Relaxed structures: N3SO2F

Hydrostatic pressure was applied to N3SO2F. The atoms and the lattice relaxed at each pressure.

N3SO2F (Cc), relaxed in r2SCAN+D3(BJ) (our DFT code) (doubtful: two programs disagree under rVV10):
{"group": "Cc", "cell": {"a": 6.908, "b": 13.353, "c": 4.94, "beta": 121.09}, "sites": [["F", "4a", 0.3361, 0.0877, 0.7375], ["N", "4a", 0.0094, 0.0908, 0.0048], ["N", "4a", 0.1807, 0.3181, 0.3785], ["N", "4a", 0.3502, 0.3704, 0.4521], ["O", "4a", 0.1397, 0.4267, 0.7742], ["O", "4a", 0.424, 0.2322, 0.0603], ["S", "4a", 0.027, 0.3551, 0.5292]]}

N3SO2F (Cc), relaxed in rVV10 (our DFT code) (doubtful: two programs disagree under rVV10):
{"group": "Cc", "cell": {"a": 6.89, "b": 13.493, "c": 4.982, "beta": 121.99}, "sites": [["F", "4a", 0.3287, 0.0844, 0.729], ["N", "4a", 0.0163, 0.0922, 0.0066], ["N", "4a", 0.1804, 0.3172, 0.3784], ["N", "4a", 0.3536, 0.3693, 0.4534], ["O", "4a", 0.1452, 0.4282, 0.7794], ["O", "4a", 0.417, 0.2298, 0.0592], ["S", "4a", 0.0258, 0.3566, 0.5307]]}

N3SO2F (Cc), relaxed in HSE06+D3(BJ) (our DFT code):
{"group": "Cc", "cell": {"a": 6.987, "b": 13.632, "c": 5.01, "beta": 121.0}, "sites": [["F", "4a", 0.3451, 0.0853, 0.7489], ["N", "4a", 0.0014, 0.0936, 0.9997], ["N", "4a", 0.1774, 0.3188, 0.3796], ["N", "4a", 0.3455, 0.3688, 0.4491], ["O", "4a", 0.1454, 0.4244, 0.773], ["O", "4a", 0.4227, 0.2274, 0.0573], ["S", "4a", 0.0293, 0.3562, 0.529]]}

N3SO2F (Cc), relaxed in LDA (CP2K):
{"group": "Cc", "cell": {"a": 6.792, "b": 13.014, "c": 4.853, "beta": 122.21}, "sites": [["F", "4a", 0.3267, 0.083, 0.7291], ["N", "4a", 0.0198, 0.0914, 0.0043], ["N", "4a", 0.1771, 0.3178, 0.3757], ["N", "4a", 0.353, 0.3695, 0.4505], ["O", "4a", 0.148, 0.43, 0.7852], ["O", "4a", 0.4171, 0.2326, 0.0606], ["S", "4a", 0.0254, 0.3566, 0.5312]]}

N3SO2F (Cc), at 0.5 GPa, relaxed in r2SCAN+D3(BJ) (our DFT code) (doubtful: two programs disagree under rVV10):
{"group": "Cc", "cell": {"a": 6.826, "b": 13.188, "c": 4.888, "beta": 121.48}, "sites": [["F", "4a", 0.3297, 0.0877, 0.7309], ["N", "4a", 0.0155, 0.0902, 0.0093], ["N", "4a", 0.1808, 0.318, 0.3768], ["N", "4a", 0.3535, 0.3706, 0.454], ["O", "4a", 0.1394, 0.4283, 0.7756], ["O", "4a", 0.4227, 0.2333, 0.0616], ["S", "4a", 0.0254, 0.3553, 0.5284]]}

N3SO2F (Cc), at 0.5 GPa, relaxed in rVV10 (our DFT code) (doubtful: two programs disagree under rVV10):
{"group": "Cc", "cell": {"a": 6.815, "b": 13.35, "c": 4.929, "beta": 122.31}, "sites": [["F", "4a", 0.3227, 0.0847, 0.7224], ["N", "4a", 0.0217, 0.0917, 0.0101], ["N", "4a", 0.1806, 0.317, 0.3771], ["N", "4a", 0.3566, 0.3696, 0.4549], ["O", "4a", 0.1448, 0.4297, 0.7806], ["O", "4a", 0.416, 0.2307, 0.0613], ["S", "4a", 0.0245, 0.3567, 0.5301]]}

N3SO2F (Cc), at 0.5 GPa, relaxed in HSE06+D3(BJ) (our DFT code):
{"group": "Cc", "cell": {"a": 6.877, "b": 13.424, "c": 4.937, "beta": 121.38}, "sites": [["F", "4a", 0.3368, 0.0863, 0.7393], ["N", "4a", 0.0092, 0.0922, 0.0061], ["N", "4a", 0.1787, 0.3185, 0.3784], ["N", "4a", 0.3501, 0.3695, 0.4519], ["O", "4a", 0.1434, 0.4265, 0.7736], ["O", "4a", 0.4217, 0.2292, 0.0596], ["S", "4a", 0.0271, 0.3561, 0.5277]]}

N3SO2F (Cc), at 0.5 GPa, relaxed in LDA (CP2K):
{"group": "Cc", "cell": {"a": 6.726, "b": 12.907, "c": 4.807, "beta": 122.5}, "sites": [["F", "4a", 0.3212, 0.0841, 0.7217], ["N", "4a", 0.0246, 0.0909, 0.0082], ["N", "4a", 0.178, 0.3173, 0.3756], ["N", "4a", 0.3559, 0.3696, 0.4527], ["O", "4a", 0.1468, 0.4314, 0.7853], ["O", "4a", 0.4164, 0.2335, 0.0629], ["S", "4a", 0.024, 0.3565, 0.5304]]}

N3SO2F (Cc), at 1 GPa, relaxed in r2SCAN+D3(BJ) (our DFT code) (doubtful: two programs disagree under rVV10):
{"group": "Cc", "cell": {"a": 6.76, "b": 13.074, "c": 4.846, "beta": 121.75}, "sites": [["F", "4a", 0.3252, 0.0878, 0.726], ["N", "4a", 0.0199, 0.09, 0.0114], ["N", "4a", 0.181, 0.3178, 0.376], ["N", "4a", 0.356, 0.3707, 0.455], ["O", "4a", 0.1394, 0.4295, 0.7769], ["O", "4a", 0.4214, 0.2338, 0.0631], ["S", "4a", 0.0242, 0.3554, 0.5281]]}

N3SO2F (Cc), at 1 GPa, relaxed in rVV10 (our DFT code) (doubtful: two programs disagree under rVV10):
{"group": "Cc", "cell": {"a": 6.762, "b": 13.222, "c": 4.894, "beta": 122.57}, "sites": [["F", "4a", 0.3188, 0.0847, 0.7182], ["N", "4a", 0.0255, 0.0914, 0.0127], ["N", "4a", 0.1804, 0.3167, 0.3759], ["N", "4a", 0.3585, 0.3696, 0.456], ["O", "4a", 0.1453, 0.4307, 0.7818], ["O", "4a", 0.4149, 0.2314, 0.0622], ["S", "4a", 0.0236, 0.3567, 0.5298]]}

N3SO2F (Cc), at 1 GPa, relaxed in HSE06+D3(BJ) (our DFT code):
{"group": "Cc", "cell": {"a": 6.806, "b": 13.276, "c": 4.887, "beta": 121.77}, "sites": [["F", "4a", 0.3314, 0.0864, 0.7331], ["N", "4a", 0.0139, 0.0917, 0.0089], ["N", "4a", 0.1789, 0.3182, 0.3775], ["N", "4a", 0.3527, 0.3696, 0.4531], ["O", "4a", 0.1436, 0.428, 0.775], ["O", "4a", 0.4205, 0.2299, 0.0617], ["S", "4a", 0.0259, 0.3563, 0.5273]]}

N3SO2F (Cc), at 1 GPa, relaxed in LDA (CP2K):
{"group": "Cc", "cell": {"a": 6.674, "b": 12.823, "c": 4.772, "beta": 122.73}, "sites": [["F", "4a", 0.3176, 0.0843, 0.717], ["N", "4a", 0.0281, 0.0906, 0.0101], ["N", "4a", 0.1785, 0.3169, 0.3753], ["N", "4a", 0.358, 0.3696, 0.4538], ["O", "4a", 0.1466, 0.4322, 0.7864], ["O", "4a", 0.4152, 0.234, 0.0639], ["S", "4a", 0.0231, 0.3565, 0.5301]]}

N3SO2F (Cc), at 1.5 GPa, relaxed in r2SCAN+D3(BJ) (our DFT code) (doubtful: two programs disagree under rVV10):
{"group": "Cc", "cell": {"a": 6.708, "b": 12.97, "c": 4.813, "beta": 121.92}, "sites": [["F", "4a", 0.321, 0.0888, 0.7212], ["N", "4a", 0.0235, 0.089, 0.0139], ["N", "4a", 0.1818, 0.3176, 0.3757], ["N", "4a", 0.3582, 0.3712, 0.4564], ["O", "4a", 0.1377, 0.4304, 0.777], ["O", "4a", 0.4216, 0.2352, 0.0647], ["S", "4a", 0.0232, 0.3551, 0.5276]]}

N3SO2F (Cc), at 1.5 GPa, relaxed in rVV10 (our DFT code) (doubtful: two programs disagree under rVV10):
{"group": "Cc", "cell": {"a": 6.72, "b": 13.128, "c": 4.857, "beta": 122.7}, "sites": [["F", "4a", 0.3152, 0.0853, 0.7141], ["N", "4a", 0.0282, 0.0908, 0.014], ["N", "4a", 0.1809, 0.3165, 0.3752], ["N", "4a", 0.3602, 0.3699, 0.4565], ["O", "4a", 0.1443, 0.4317, 0.7825], ["O", "4a", 0.4152, 0.2323, 0.0645], ["S", "4a", 0.0229, 0.3567, 0.5297]]}

N3SO2F (Cc), at 1.5 GPa, relaxed in HSE06+D3(BJ) (our DFT code):
{"group": "Cc", "cell": {"a": 6.748, "b": 13.147, "c": 4.848, "beta": 121.96}, "sites": [["F", "4a", 0.327, 0.0865, 0.729], ["N", "4a", 0.0185, 0.0913, 0.0126], ["N", "4a", 0.1789, 0.3182, 0.3756], ["N", "4a", 0.3551, 0.3699, 0.4543], ["O", "4a", 0.143, 0.4289, 0.7763], ["O", "4a", 0.4197, 0.2311, 0.0622], ["S", "4a", 0.0248, 0.3562, 0.5266]]}

N3SO2F (Cc), at 1.5 GPa, relaxed in LDA (CP2K):
{"group": "Cc", "cell": {"a": 6.634, "b": 12.742, "c": 4.744, "beta": 122.95}, "sites": [["F", "4a", 0.3143, 0.0842, 0.7135], ["N", "4a", 0.0314, 0.0907, 0.0125], ["N", "4a", 0.1782, 0.3168, 0.3741], ["N", "4a", 0.3596, 0.3696, 0.4547], ["O", "4a", 0.1469, 0.4331, 0.7876], ["O", "4a", 0.4143, 0.2344, 0.0646], ["S", "4a", 0.0223, 0.3566, 0.5297]]}
